Relaxed structures: SrHfP2

Hydrostatic pressure was applied to SrHfP2. The atoms and the lattice relaxed at each pressure.

SrHfP2 (R-3m), at 0.5 GPa, relaxed in PBEsol:
{"group": "R-3m", "cell": {"a": 3.843, "c": 20.385}, "sites": [["Hf", "3b", 0, 0, 0.5], ["P", "6c", 0, 0, 0.2367], ["Sr", "3a", 0, 0, 0]]}

SrHfP2 (R-3m), at 1 GPa, relaxed in PBEsol:
{"group": "R-3m", "cell": {"a": 3.835, "c": 20.351}, "sites": [["Hf", "3b", 0, 0, 0.5], ["P", "6c", 0, 0, 0.2368], ["Sr", "3a", 0, 0, 0]]}

SrHfP2 (R-3m), at 1.5 GPa, relaxed in PBEsol:
{"group": "R-3m", "cell": {"a": 3.827, "c": 20.319}, "sites": [["Hf", "3b", 0, 0, 0.5], ["P", "6c", 0, 0, 0.2369], ["Sr", "3a", 0, 0, 0]]}

SrHfP2 (R-3m), at 2 GPa, relaxed in PBEsol:
{"group": "R-3m", "cell": {"a": 3.82, "c": 20.287}, "sites": [["Hf", "3b", 0, 0, 0.5], ["P", "6c", 0, 0, 0.237], ["Sr", "3a", 0, 0, 0]]}
